Relaxed structures: In3GaP3As

The Ga and In atoms of In3GaP3As were arranged in different patterns on the sites that they share. All patterns used one cell of 16 atoms with 8 of these sites, and the atoms and the lattice relaxed.

In3GaP3As (Imm2), Imm2 order with 50% unlike pairs, relaxed in PBE (VASP):
{"group": "Imm2", "cell": {"a": 8.339, "b": 8.353, "c": 11.807}, "sites": [["As", "4d", 0, 0.2609, 0.1111], ["Ga", "2b", 0, 0.5, 0.4914], ["Ga", "2b", 0, 0.5, 0.9857], ["In", "2a", 0, 0, 0.4918], ["In", "2a", 0, 0, 0.9873], ["In", "8e", 0.2453, 0.2501, 0.7434], ["P", "4c", 0.239, 0.5, 0.3714], ["P", "4c", 0.2399, 0.5, 0.8713], ["P", "4d", 0, 0.2607, 0.6106]]}

In3GaP3As (Ima2), relaxed in PBE (VASP):
{"group": "Ima2", "cell": {"a": 8.337, "b": 8.355, "c": 11.805}, "sites": [["As", "4b", 0.25, 0.5107, 0.882], ["Ga", "4b", 0.25, 0.7446, 0.5038], ["In", "4a", 0, 0, 0.2465], ["In", "4a", 0, 0, 0.7514], ["In", "4b", 0.25, 0.2452, 0.0028], ["P", "4b", 0.25, 0.5108, 0.3815], ["P", "8c", 0.0105, 0.7496, 0.121]]}

In3GaP3As (Imm2), Imm2 order with 42% unlike pairs, relaxed in PBE (VASP):
{"group": "Imm2", "cell": {"a": 8.339, "b": 8.355, "c": 11.828}, "sites": [["As", "4d", 0, 0.2396, 0.8887], ["Ga", "2a", 0, 0, 0.0136], ["Ga", "2b", 0, 0.5, 0.5075], ["In", "2a", 0, 0, 0.5085], ["In", "2b", 0, 0.5, 0.0124], ["In", "8e", 0.2452, 0.2493, 0.2567], ["P", "4c", 0.2495, 0, 0.6339], ["P", "4c", 0.2499, 0, 0.1243], ["P", "4d", 0, 0.2601, 0.3894]]}
